Relaxed structures: GeSi2N4

The amount of B in GeSi2N4 was varied, by putting it in place of one Si atom (site 2 of 2) in cells of 28 and 14 atoms. In each cell the atoms and the lattice relaxed.

B substituting for Si (site 2 of 2) in GeSi2N4 (Cc), 12.5% B, spin-polarized, relaxed in PBEsol (GPAW):
28
Lattice="6.477 0.0048 0.0133 -0.0129 -4.6489 -4.6451 -0.006 4.6465 -4.6427" pbc="T T T"
Ge 4.857 0.651 -8.625
Si 0.82 -1.158 -8.105
Si 1.553 1.72 -7.538
N 1.79 0.011 -7.261
N 6.264 -2.055 -6.984
N 4.763 0.392 -6.811
N 3.449 -2.413 -6.715
N 0.129 2.135 -6.626
Ge 3.29 -0.594 -6.351
Si 2.413 -3.491 -5.786
B 5.662 1.155 -5.791
Si 6.442 -1.671 -5.264
Si 3.291 2.883 -5.248
N 0.054 0.062 -5.037
N 4.727 1.991 -4.729
N 1.387 -2.569 -4.647
N 3.033 -0.292 -4.571
N 6.324 4.359 -4.556
N 5.041 -2.204 -4.378
N 1.847 2.423 -4.378
Ge 1.53 0.632 -4.082
Si 4.013 -1.149 -3.454
Si 4.874 1.711 -2.985
N 5.005 0.006 -2.619
N 3.013 -2.067 -2.33
N 1.436 0.284 -2.269
Ge 6.452 -0.693 -1.691
N 3.413 -0.024 -0.287

B substituting for Si (site 2 of 2) in GeSi2N4 (Cc), 25% B, spin-polarized, relaxed in PBEsol (GPAW):
14
Lattice="-3.1879 -0.003 4.6069 3.2063 0.0075 4.6199 3.2047 4.6247 0.0088" pbc="T T T"
N 3.017 4.345 0.097
Si 1.574 1.688 1.669
N 2.988 2.57 2.281
N 0.167 2.13 2.626
B -0.787 1.146 3.456
Si 3.249 2.928 3.987
N 0.094 0.061 4.232
N -1.728 1.993 4.522
N 1.832 2.436 4.87
Ge 1.543 0.661 5.235
Si 0.816 3.481 5.796
N 1.81 4.617 6.632
N 1.51 0.38 7.063
Ge 3.271 3.961 7.564
